Tetragonal Sn8CSi from first principles

Sn8CSi was derived from Ge9Si (I-4; itself made from Ge by substitution) by replacing 88.9% of the Ge by Sn in an ordered pattern, then replacing Ge by C.

Method
We optimised the atoms and lattice with plane-wave r2SCAN in our DFT code, keeping the symmetry. For comparison we relaxed it with PBEsol (our DFT code) and the machine-learned potential PET-OMAD-S.

Computing times, on virtual CPUs of a shared AMD EPYC server
Method | k-points | One run
r2SCAN (our DFT code) | 6×6×6 | 3.5 min on 1 CPU
PBEsol (our DFT code) | 6×6×6 | 91 s on 1 CPU
MS-B86bl (VASP) | 6×6×6 | not given
r2SCAN+SOC (our DFT code) | 6×6×6 | 2.7 min on 2 CPUs
HSE06 (our DFT code) | 6×6×6 | 93 s on 8 CPUs
PET-OMAD-S | n/a | under 1 s on 1 CPU
One run is the wall time to compute the 10-atom cell from scratch, at fixed geometry with those k-points, plus any analysis of its bands, orbitals and charges, which differs between methods.

The formation energy's elemental references include diamond-cubic C.

Properties
Property | Method and value
Formation energy (eV/atom) | r2SCAN gives 0.259, PBEsol gives 0.252, PET-OMAD-S gives 0.251
Volume per atom (Å³) | r2SCAN gives 28.86, PBEsol gives 28.46, PET-OMAD-S gives 28.37
Bulk modulus (GPa) | PBEsol gives 54, PET-OMAD-S gives 53
Shear modulus (GPa) | PBEsol gives 30, PET-OMAD-S gives 22

It has no band gap in r2SCAN. The tight-binding model GFN1-xTB has no result, as it failed a test of convergence.

Stability
At 0 K, r2SCAN finds no imaginary vibration at the zone centre. In r2SCAN it is unstable against its elements.

Structure
The crystal is tetragonal (I-4). Its primitive cell in POSCAR format:
Sn8CSi
1.0
-4.8323 4.8323 3.0898
4.8323 -4.8323 3.0898
4.8323 4.8323 -3.0898
Si Sn C
1 8 1
Direct
0.5 0.5 0
0.1332 0.7258 0.7566
0.0651 0.3632 0.8933
0.6233 0.8668 0.5925
0.6368 0.53 0.7019
0.2742 0.0308 0.4075
0.9692 0.3767 0.2434
0.8282 0.9349 0.2981
0.47 0.1718 0.1067
0.25 0.75 0.5